Computed properties of CdSrPBr (R3m)

This crystal was built from BaSrPBr (R3m) by replacing Ba by Cd.

Structure relaxed by r2SCAN in the program VASP. Relaxed separately: the hybrid HSE06 (VASP), PBEsol (GPAW) and the machine-learned potential PET-OMat-S.

Computing times, on virtual CPUs of a shared AMD EPYC server
Method | k-points | One run
r2SCAN (VASP) | 8×8×8 | not given
PBEsol (GPAW) | 8×8×8 | 3.9 min on 2 CPUs
SCAN (GPAW) | 8×8×8 | 17 min on 2 CPUs
DSH (VASP) | 4×4×4 | not given
HSE06 (VASP) | 4×4×4 | not given
PET-OMat-S | n/a | under 1 s on 1 CPU
One run is the wall time to compute the 4-atom cell from scratch, at fixed geometry with those k-points, plus any analysis of its bands, orbitals and charges, which differs between methods. One run of DSH (VASP) leaves out the run for its permittivity. Semilocal runs correct the energies, forces and stresses of HSE06 (VASP) for a coarse k-mesh, and a single run's time leaves them out.

The formation energy's elemental references include the Br2 molecule and orthorhombic P. The HSE06 k-mesh is coarse, which can put its gap about 0.05 eV off.

The crystal is trigonal (R3m). Its primitive cell in extended XYZ format, in Å:
4
Lattice="4.3269 0 0 -2.1635 -3.7472 0 0 2.4982 -7.1859" pbc="T T T"
P 2.163 -1.249 -1.191
Br 0 0 -4.843
Sr 0 -2.498 -3.042
Cd 0 0 -0.513

Property | Method and value
Band gap (eV) | r2SCAN gives 1.70, HSE06 gives 2.03, PBEsol gives 1.29
Formation energy (eV/atom) | r2SCAN gives −1.287, HSE06 gives −1.192, PBEsol gives −1.109, PET-OMat-S gives −1.121
Volume per atom (Å³) | r2SCAN gives 29.13, HSE06 gives 30.44, PBEsol gives 27.87, PET-OMat-S gives 31.14
Bulk modulus (GPa) | PET-OMat-S gives 20
Harmonic-mean electron mass (m_e) | r2SCAN gives 0.193
Harmonic-mean hole mass (m_e) | r2SCAN gives 0.37
Highest TO phonon at Γ (cm⁻¹) | PBEsol gives 270, PET-OMat-S gives 249

In r2SCAN the gap is nearly direct; the valence edge is mainly P p; the conduction edge is mainly P s and Cd s.

At 0 K, r2SCAN finds almost no stiffness against one strain.